Hf5MoAl2 (P-4m2)

This crystal was modelled from V3Al (Pm-3n) by replacing V by Hf, then replacing 16.7% of the Hf by Mo in an ordered pattern.

The geometry is from r2SCAN (500 eV cutoff) under symmetry constraints. Values from the hybrid HSE06, PBEsol and the machine-learned potential PET-OMAD-S follow a separate relaxation.

Computing times, on virtual CPUs of a shared AMD EPYC server
Method | k-points | One run
r2SCAN | 7×7×7 | 93 s on 1 CPU
PBEsol | 7×7×7 | 58 s on 1 CPU
HSE06 | 6×6×6 | 91 s on 6 CPUs
PET-OMAD-S | n/a | under 1 s on 1 CPU
PBEsol+DMFT (w2dynamics) | 6×6×6 | not given
One run is the wall time to compute the 8-atom cell from scratch, at fixed geometry with those k-points, plus any analysis of its bands, orbitals and charges, which differs between methods. DMFT's k-points and times are for primitive cells, which can have fewer atoms, and one run covers its bands and all the iterations of its loop.

HSE06 tends to make a metal's bands too wide and its moments too large, so a GGA is often nearer to measurement. The density of states is a broadened average over interpolated bands, and can be 20% or more from the value at the Fermi level itself.

The crystal is tetragonal (P-4m2). Its primitive cell in fractional coordinates:
a, b, c = 5.312, 5.413, 5.413 Å; α, β, γ = 90°, 90°, 90°
Al 0.0032 0 0
Al 0.4968 0.5 0.5
Mo 0.25 0 0.5
Hf 0.75 0 0.5
Hf 0.4917 0.7511 0
Hf 0.4917 0.2489 0
Hf 0.0083 0.5 0.7489
Hf 0.0083 0.5 0.2511

Formation energy (eV/atom): r2SCAN gives −0.128, HSE06 gives −0.069, PBEsol gives −0.122, PET-OMAD-S gives −0.139
Volume per atom (Å³): r2SCAN gives 19.46, HSE06 gives 19.69, PBEsol gives 18.98, PET-OMAD-S gives 19.02
Bulk modulus (GPa): PET-OMAD-S gives 117
Density of states within 0.4 eV of E_F (states/eV per atom): r2SCAN gives 1.08, HSE06 gives 0.93, PBEsol gives 1.13

It has no band gap in r2SCAN, and the states at the Fermi level are mainly Hf d. It has none in HSE06 either. Dynamical mean-field theory (PBEsol+DMFT in w2dynamics; U = 3.2 eV and J = 0.53 eV on Mo d) describes the paramagnet at 600 K. Such results depend on U and J. The paramagnet is a Fermi liquid. It has a mass enhancement of 1.0 and no large unscreened d moment.

At 0 K, r2SCAN finds a vibration that is very soft or unstable.